Relaxed structures: HfSnS2Se2

Hydrostatic pressure was applied to HfSnS2Se2. The atoms and the lattice relaxed at each pressure.

HfSnS2Se2 (Pm), at 1 GPa, relaxed in PBE+D3(BJ) (VASP):
{"group": "Pm", "cell": {"a": 5.812, "b": 3.684, "c": 6.471, "beta": 91.51}, "sites": [["Hf", "1a", 0.986, 0, 0.9904], ["S", "1a", 0.2513, 0, 0.6811], ["S", "1b", 0.7458, 0.5, 0.8382], ["Se", "1a", 0.7286, 0, 0.3345], ["Se", "1b", 0.2745, 0.5, 0.1589], ["Sn", "1b", 0.0137, 0.5, 0.4969]]}

HfSnS2Se2 (Pm), at 2 GPa, relaxed in PBE+D3(BJ) (VASP):
{"group": "Pm", "cell": {"a": 5.724, "b": 3.669, "c": 6.443, "beta": 91.52}, "sites": [["Hf", "1a", 0.9856, 0, 0.9903], ["S", "1a", 0.256, 0, 0.6818], ["S", "1b", 0.741, 0.5, 0.8373], ["Se", "1a", 0.7251, 0, 0.3345], ["Se", "1b", 0.278, 0.5, 0.1586], ["Sn", "1b", 0.0142, 0.5, 0.4976]]}

HfSnS2Se2 (Pm), at 3 GPa, relaxed in PBE+D3(BJ) (VASP):
{"group": "Pm", "cell": {"a": 5.655, "b": 3.655, "c": 6.418, "beta": 91.49}, "sites": [["Hf", "1a", 0.9853, 0, 0.9902], ["S", "1a", 0.2598, 0, 0.6822], ["S", "1b", 0.7372, 0.5, 0.8366], ["Se", "1a", 0.7224, 0, 0.3345], ["Se", "1b", 0.2809, 0.5, 0.1583], ["Sn", "1b", 0.0146, 0.5, 0.4982]]}

HfSnS2Se2 (Pm), at 4 GPa, relaxed in PBE+D3(BJ) (VASP):
{"group": "Pm", "cell": {"a": 5.601, "b": 3.641, "c": 6.392, "beta": 91.48}, "sites": [["Hf", "1a", 0.9847, 0, 0.9902], ["S", "1a", 0.2629, 0, 0.6826], ["S", "1b", 0.7339, 0.5, 0.836], ["Se", "1a", 0.7201, 0, 0.3347], ["Se", "1b", 0.2833, 0.5, 0.1578], ["Sn", "1b", 0.0151, 0.5, 0.4986]]}
